Monoclinic Mg2AlGaS5 from first principles

This crystal was built from Mg2Ga2S5 (P-3m1) by replacing 50% of the Ga by Al in an ordered pattern.

How was it computed?
r2SCAN+D3(BJ): meta-GGA DFT (VASP), gave the structure
HSE06+D3(BJ): hybrid DFT (VASP), at the r2SCAN+D3(BJ) geometry
rev-vdW-DF2: plane-wave DFT (VASP), relaxed for itself

Computing times, on virtual CPUs of a shared Intel Xeon server
Method | k-points | One run
r2SCAN+D3(BJ) (VASP) | 5×5×5 | not given
r2SCAN+D3(BJ) (GPAW) | 5×5×5 | 27 min on 8 CPUs
rev-vdW-DF2 (VASP) | 5×5×5 | not given
revTPSS (VASP) | 5×5×5 | not given
TM (VASP) | 5×5×5 | not given
HSE06+D3(BJ) (VASP) | 3×3×3 | not given
One run is the wall time to compute the 18-atom cell from scratch, at fixed geometry with those k-points, plus any analysis of its bands, orbitals and charges, which differs between methods.

The formation energy's elemental references include the S8 molecule.

Where are the atoms?
The crystal is monoclinic, C2/m (No. 12), with a = 30.959 Å, b = 3.676 Å, c = 6.358 Å, β = 101.8°. Its sites are Mg 4i (0.2007, 0, 0.537), 4i (0.7003, 0, 0.031); S 4i (0.2498, 0, 0.250), 4i (0.0523, 0, 0.388), 4i (0.4472, 0, 0.116), 4i (0.1552, 0, 0.822), 4i (0.6568, 0, 0.324); Al 4i (0.0841, 0, 0.751); Ga 4i (0.5851, 0, 0.253).

What is known of its stability?
At 0 K, the machine-learned potential MACE-MPA-0+D3(BJ) finds no imaginary vibration in a supercell of 72 atoms.

What does the calculation predict?
Band gap (eV): r2SCAN+D3(BJ) gives 1.97, HSE06+D3(BJ) gives 2.59, rev-vdW-DF2 gives 1.38
Formation energy (eV/atom): r2SCAN+D3(BJ) gives −1.395, rev-vdW-DF2 gives −1.278
Volume per atom (Å³): r2SCAN+D3(BJ) gives 19.68, rev-vdW-DF2 gives 20.03
Harmonic-mean electron mass (m_e): rev-vdW-DF2 gives 0.287

In r2SCAN+D3(BJ) the gap is direct in this ordered cell; the valence edge is mainly S p; the conduction edge is mainly Ga s and S s.